Crystal record: Ti4Ni4PtGeSi2 (Pm)

Ti4Ni4PtGeSi2 was modelled from Ti2Ni2GeSi (P21/m; itself made from TiNiSi by substitution) by replacing 50% of the Ge by Pt in an ordered pattern.

PBE: plane-wave DFT (VASP), gave the structure
PET-OMat-S: machine-learned potential, relaxed for itself
r2SCAN: meta-GGA DFT (VASP), relaxed for itself

Computing times, on virtual CPUs of a shared server
Method | k-points | One run
PBE (VASP) | 6×9×5 | 3.1 min on 6 CPUs
r2SCAN (VASP) | 6×9×5 | 2.4 min on 16 CPUs
PET-OMat-S | n/a | under 1 s on 1 CPU
One run is the wall time to compute the 12-atom cell from scratch, at fixed geometry with those k-points, plus any analysis of its bands, orbitals and charges, which differs between methods.

The density of states is a broadened average over interpolated bands, and can be 20% or more from the value at the Fermi level itself. The properties listed below are for a state with no moment on Ni. A review of the runs doubts the density of states, as the average over energy may be far from the value at the Fermi level itself, and can even change the other way.

The crystal is monoclinic (Pm). Its primitive cell in extended XYZ format, in Å:
12
Lattice="6.2786 0 -0.1462 0 3.6576 0 -0.1661 0 7.269" pbc="T T T"
Si 4.653 2.743 0.75
Si 1.539 0.914 6.39
Ti 5.991 2.743 5.861
Ti 0.2 0.914 1.299
Ti 2.758 2.743 4.892
Ti 3.283 0.914 2.117
Ni 5.243 2.743 3.023
Ni 0.703 0.914 4.248
Ni 2.346 2.743 0.294
Ni 3.886 0.914 6.752
Pt 1.475 2.743 2.679
Ge 4.598 0.914 4.434

At 0 K, PET-OMat-S finds no imaginary vibration in a supercell of 48 atoms. Its PBE energy of mixing from Ti2Ni2GeSi and Ti2Ni2PtSi in the P21/m structure is +17 meV/atom.

Formation energy (eV/atom): PBE gives −0.703, PET-OMat-S gives −0.704
Volume per atom (Å³): PBE gives 13.90, PET-OMat-S gives 13.86, r2SCAN gives 13.62
Bulk modulus (GPa): PET-OMat-S gives 166
Density of states within 0.4 eV of E_F (states/eV per atom): PBE gives 0.72, r2SCAN gives 0.64

It has no band gap in PBE, and the states at the Fermi level are mainly Ti d and Ni d.